Tetragonal K2NbF4 from first principles

K2NbF4 was modelled from Cs2VF4 (I4/mmm) by replacing V by Nb, then replacing Cs by K.

Our DFT code relaxed the cell in PBEsol, with our DFT code's soft PAW datasets, plane waves to 420 eV, Gaussian smearing of 0.1 eV. A copy was also relaxed with the hybrid HSE06 (our DFT code), the machine-learned potential PET-MAD-S 1.6 and r2SCAN (our DFT code).

Computing times, on virtual CPUs of a shared AMD EPYC server
Method | k-points | One run
PBEsol (our DFT code) | 8×8×8 | 21 s on 1 CPU
r2SCAN (our DFT code) | 8×8×8 | 20 s on 1 CPU
r2SCAN-L (VASP) | 8×8×8 | not given
HSE06 (our DFT code) | 7×7×7 | 38 s on 4 CPUs
PET-MAD-S 1.6 | n/a | under 1 s on 1 CPU
One run is the wall time to compute the 7-atom cell from scratch, at fixed geometry with those k-points, plus any analysis of its bands, orbitals and charges, which differs between methods.

A machine-learned potential finds that this structure, once disturbed, distorts and gains at least 17 meV per atom. HSE06 tends to make a metal's bands too wide and its moments too large, so a GGA is often nearer to measurement. The density of states is a broadened average over interpolated bands, and can be 20% or more from the value at the Fermi level itself.

The crystal is tetragonal (I4/mmm). Its primitive cell in extended XYZ format, in Å:
7
Lattice="-4.2201 0 0 0 -4.2201 0 2.11 2.11 6.7068" pbc="T T T"
F 0 -2.11 0
F -2.11 0 0
F 0 0 2.166
F -2.11 -2.11 4.541
Nb 0 0 0
K 0 0 4.739
K -2.11 -2.11 1.968

At 0 K, PBEsol finds it unstable, with imaginary vibration at the zone centre (down to 91i cm⁻¹).

Method | Formation energy (eV/atom) | Volume per atom (Å³) | Density of states at E_F (states/eV per atom) | Highest phonon at Γ (cm⁻¹)
PBEsol | −2.243 | 17.06 | 0.74 | 514
HSE06 | −2.276 | 18.39 | 0.66 | 422
PET-MAD-S 1.6 | −2.538 | 17.33 | n/a | 545
r2SCAN | −2.457 | 17.27 | 0.76 | 524

It has no band gap in PBEsol, and the states at the Fermi level are mainly Nb d. It has none in HSE06 either. PBEsol+DMFT in the program w2dynamics has no result, as its moments came out too far above those with which the cell was relaxed.